Relaxed structures: InTe

The amount of Al in InTe was varied, by putting it in place of one In atom (4-fold site) in cells of 32 and 8 atoms. In each cell the atoms and the lattice relaxed.

Al substituting for In (4-fold site) in InTe (I4/mcm), 6.25% Al, relaxed in r2SCAN (VASP):
{"group": "I-4m2", "cell": {"a": 12.173, "c": 14.323}, "sites": [["Al", "2d", 0, 0.5, 0.75], ["In", "2a", 0, 0, 0], ["In", "2b", 0, 0, 0.5], ["In", "2c", 0, 0.5, 0.25], ["In", "4e", 0, 0, 0.2509], ["In", "4f", 0, 0.5, 0.5033], ["In", "8g", 0.2489, 0.2489, 0], ["In", "8h", 0.2473, 0.2527, 0.75], ["Te", "8i", 0, 0.1796, 0.8751], ["Te", "8i", 0, 0.1802, 0.3755], ["Te", "8i", 0, 0.3216, 0.1228], ["Te", "8i", 0, 0.3277, 0.6358]]}

Al substituting for In (4-fold site) in InTe (I4/mcm), 6.25% Al, relaxed in PBEsol (VASP):
{"group": "I-4m2", "cell": {"a": 11.761, "c": 14.051}, "sites": [["Al", "2d", 0, 0.5, 0.75], ["In", "2a", 0, 0, 0], ["In", "2b", 0, 0, 0.5], ["In", "2c", 0, 0.5, 0.25], ["In", "4e", 0, 0, 0.2505], ["In", "4f", 0, 0.5, 0.5029], ["In", "8g", 0.2499, 0.2499, 0.5], ["In", "8h", 0.2499, 0.2501, 0.75], ["Te", "8i", 0, 0.1887, 0.8748], ["Te", "8i", 0, 0.1891, 0.3752], ["Te", "8i", 0, 0.3128, 0.1234], ["Te", "8i", 0, 0.3194, 0.6353]]}

Al substituting for In (4-fold site) in InTe (I4/mcm), 6.25% Al, relaxed in LDA (CP2K):
{"group": "I-4m2", "cell": {"a": 11.713, "c": 13.978}, "sites": [["Al", "2d", 0, 0.5, 0.75], ["In", "2a", 0, 0, 0], ["In", "2b", 0, 0, 0.5], ["In", "2c", 0, 0.5, 0.25], ["In", "4e", 0, 0, 0.2507], ["In", "4f", 0, 0.5, 0.5028], ["In", "8g", 0.2497, 0.2497, 0.5], ["In", "8h", 0.2498, 0.2502, 0.75], ["Te", "8i", 0, 0.188, 0.8748], ["Te", "8i", 0, 0.1887, 0.3754], ["Te", "8i", 0, 0.3133, 0.1234], ["Te", "8i", 0, 0.3202, 0.6355]]}

Al substituting for In (4-fold site) in InTe (I4/mcm), 25% Al, relaxed in r2SCAN (VASP):
{"group": "I-42m", "cell": {"a": 8.605, "c": 7.0}, "sites": [["Al", "2b", 0, 0, 0.5], ["In", "2a", 0, 0, 0], ["In", "4c", 0, 0.5, 0], ["Te", "8i", 0.1727, 0.1727, 0.7315]]}

Al substituting for In (4-fold site) in InTe (I4/mcm), 25% Al, relaxed in PBEsol (VASP):
{"group": "I-42m", "cell": {"a": 8.326, "c": 6.88}, "sites": [["Al", "2a", 0, 0, 0], ["In", "2b", 0, 0, 0.5], ["In", "4c", 0, 0.5, 0], ["Te", "8i", 0.1809, 0.1809, 0.2325]]}

Al substituting for In (4-fold site) in InTe (I4/mcm), 25% Al, relaxed in LDA (ABINIT):
{"group": "I-42m", "cell": {"a": 8.23, "c": 6.808}, "sites": [["Al", "2a", 0, 0, 0], ["In", "2b", 0, 0, 0.5], ["In", "4c", 0, 0.5, 0], ["Te", "8i", 0.1817, 0.1817, 0.2327]]}
